Crystal record: Mg2HfGeO6 (R3)

Mg2HfGeO6 was derived from Mg2TiGeO6 (R3; itself made from MgTiO3 by substitution) by replacing Ti by Hf.

We optimised the atoms and lattice with plane-wave LDA in VASP, keeping the symmetry. We then ran the hybrid r2SCAN0 (VASP) and SCAN (GPAW) on the result. For comparison we relaxed it with the machine-learned potential SevenNet-0.

Computing times, on virtual CPUs of a shared server
Method | k-points | One run
LDA (VASP) | 6×6×6 | not given
SCAN (GPAW) | 6×6×6 | 5.7 min on 4 CPUs
r2SCAN0 (VASP) | 3×3×3 | not given
SevenNet-0 | n/a | under 1 s on 1 CPU
One run is the wall time to compute the 10-atom cell from scratch, at fixed geometry with those k-points, plus any analysis of its bands, orbitals and charges, which differs between methods.

{"space_group": "R3 (No. 146, hexagonal axes)", "abc_angstrom": [5.093, 5.093, 13.64], "angles": [90, 90, 120], "sites": [["O", "9b", 0.326, 0.2913, 0.2485], ["O", "9b", 0.3824, 0.0386, 0.0883], ["Mg", "3a", 0, 0, 0.642], ["Mg", "3a", 0, 0, 0.355], ["Hf", "3a", 0, 0, 0.142], ["Ge", "3a", 0, 0, 0.8507]]}

Hf has 6 O at 2.00 to 2.15 Å; Mg has 6 O at 2.00 to 2.15 Å; Ge has 6 O at 1.86 to 1.97 Å.

Property | Method and value
Band gap (eV) | LDA gives 4.20, r2SCAN0 gives 7.27, SCAN gives 4.89
Formation energy (eV/atom) | LDA gives −3.046, SevenNet-0 gives −2.662
Volume per atom (Å³) | LDA gives 10.21, SevenNet-0 gives 10.91
Bulk modulus (GPa) | SevenNet-0 gives 147
Harmonic-mean electron mass (m_e) | LDA gives 0.494

In LDA the gap is nearly direct; the valence edge is mainly O p.

At 0 K, SevenNet-0 finds no imaginary vibration in a supercell of 80 atoms.